Relaxed structures: Ga6P3As2Sb

The amount of Fe in Ga6P3As2Sb was varied, by putting it in place of one Ga atom (next to 3 As and 1 P) in cells of 36 and 12 atoms. In each cell the atoms and the lattice relaxed.

Ga6P3As2Sb (P3m1), relaxed in r2SCAN (GPAW):
{"group": "P3m1", "cell": {"a": 3.997, "c": 19.599}, "sites": [["As", "1a", 0, 0, 0.2057], ["As", "1b", "1/3", "2/3", 0.3731], ["Ga", "1a", 0, 0, 0.3309], ["Ga", "1a", 0, 0, 0.8449], ["Ga", "1b", "1/3", "2/3", 0.0043], ["Ga", "1b", "1/3", "2/3", 0.4986], ["Ga", "1c", "2/3", "1/3", 0.1634], ["Ga", "1c", "2/3", "1/3", 0.6569], ["P", "1b", "1/3", "2/3", 0.883], ["P", "1c", "2/3", "1/3", 0.0422], ["P", "1c", "2/3", "1/3", 0.5364], ["Sb", "1a", 0, 0, 0.7106]]}

Fe substituting for Ga (next to 3 As and 1 P) in Ga6P3As2Sb (P3m1), 5.56% Fe, spin-polarized, relaxed in PBE (VASP):
{"group": "P31m", "cell": {"a": 6.942, "c": 19.864}, "sites": [["As", "3c", 0, 0.333, 0.6277], ["As", "3c", 0, 0.6788, 0.7957], ["Fe", "1a", 0, 0, 0.8399], ["Ga", "1a", 0, 0, 0.3463], ["Ga", "2b", "1/3", "2/3", 0.346], ["Ga", "2b", "1/3", "2/3", 0.8353], ["Ga", "3c", 0, 0.332, 0.9934], ["Ga", "3c", 0, 0.3334, 0.5033], ["Ga", "3c", 0, 0.6662, 0.6713], ["Ga", "3c", 0, 0.6669, 0.1519], ["P", "1a", 0, 0, 0.4647], ["P", "1a", 0, 0, 0.9561], ["P", "2b", "1/3", "2/3", 0.4646], ["P", "2b", "1/3", "2/3", 0.9564], ["P", "3c", 0, 0.3337, 0.115], ["Sb", "3c", 0, 0.6669, 0.2878]]}

Fe substituting for Ga (next to 3 As and 1 P) in Ga6P3As2Sb (P3m1), 16.7% Fe, spin-polarized, relaxed in PBE (VASP):
12
Lattice="3.9771 0 0 -1.9885 3.4442 0 0 0 19.874" pbc="T T T"
Ga 0 0 0.172
P 0 2.296 0.943
Fe 0 2.296 3.234
As 1.989 1.148 4.012
Ga 1.989 1.148 6.495
As 0 0 7.375
Ga 0 0 9.848
P 0 2.296 10.624
Ga 0 2.296 12.98
Sb 1.989 1.148 14.168
Ga 1.989 1.148 16.879
P 0 0 17.609

Fe substituting for Ga (next to 3 As and 1 P) in Ga6P3As2Sb (P3m1), 16.7% Fe, spin-polarized, relaxed in r2SCAN (GPAW):
12
Lattice="3.9624 0 0 -1.9812 3.4315 0 0 0 19.7301" pbc="T T T"
Ga 0 0 0.117
P 0 2.288 0.877
Fe 0 2.288 3.216
As 1.981 1.144 4.046
Ga 1.981 1.144 6.498
As 0 0 7.355
Ga 0 0 9.805
P 0 2.288 10.567
Ga 0 2.288 12.919
Sb 1.981 1.144 14.042
Ga 1.981 1.144 16.706
P 0 0 17.436
